Ca3AuSn2 (P4/mmm)

The starting structure is a calculated one from the Alexandria database (agm003437063).

Method
The geometry is from r2SCAN (500 eV cutoff) under symmetry constraints. Values from the hybrid HSE06 follow a separate relaxation.

Computing times, on virtual CPUs of a shared AMD EPYC server
Method | k-points | One run
r2SCAN | 11×11×3 | 55 s on 1 CPU
r2SCAN+SOC | 11×11×3 | 55 s on 2 CPUs
HSE06 | 9×9×3 | 41 s on 4 CPUs
One run is the wall time to compute the 6-atom cell from scratch, at fixed geometry with those k-points, plus any analysis of its bands, orbitals and charges, which differs between methods.

The plasma energy is the unscreened one, from the bands' slopes on the Fermi surface, which was sampled on a fine grid of its own, and not on the k-mesh. It is not the plasmon's energy, which is shifted by transitions between bands. Among metals that have been measured, Drude fits to optical data mostly come within 10% of such values for simple and noble metals. They are up to about 40% lower for transition metals and their compounds, and lower still for strongly correlated ones. The mean over directions is a root mean square, and can be far from the value in any one direction: here the values in the basal plane and along c differ by a factor of up to 2.1. Spin-orbit coupling can matter with Au: in tests on metals with 5d elements, it lowered the plasma energy by 5% typically and 17% at most. The product ρλ of resistivity and mean free path follows from the Fermi surface alone, which was sampled on a fine grid of its own, and not on the k-mesh. It assumes one mean free path λ for all electrons, and gives neither ρ nor λ by itself. The smaller it is, the less resistivity a thin film's or wire's surfaces add. As a guide to real films it is rough: among metals that have been measured, fits to resistivity against thickness match it for some, and are larger for most, at times tenfold. The mean over directions is a harmonic one, and can be far from the value in any one direction: here the values in the basal plane and along c differ by a factor of up to 3.2. Spin-orbit coupling can matter with Au: in tests on W and Pt, it raised ρλ by 10 to 25%. HSE06 tends to make a metal's bands too wide and its moments too large, so a GGA is often nearer to measurement.

Structure
The crystal is tetragonal (P4/mmm). Its primitive cell in POSCAR format:
Ca3AuSn2
1.0
3.5814 0 0
0 3.5814 0
0 0 12.3935
Ca Sn Au
3 2 1
Direct
0 0 0
0 0 0.3533
0 0 0.6467
0.5 0.5 0.1785
0.5 0.5 0.8215
0.5 0.5 0.5

Properties
Formation energy (eV/atom): r2SCAN gives −0.732, HSE06 gives −0.665
Volume per atom (Å³): r2SCAN gives 26.49, HSE06 gives 26.84
Drude plasma energy (mean over directions), in eV: r2SCAN gives 5.48
Resistivity times mean free path, ρλ (mean over directions), in 10⁻¹⁶ Ω m²: r2SCAN gives 15.1

It has no band gap in r2SCAN. It has none in HSE06 either.

Stability
At 0 K, PBEsol in a DFT program finds an imaginary vibration in a supercell of 192 atoms, which may only come from too few k-points, though HSE06 finds no imaginary vibration at the zone centre.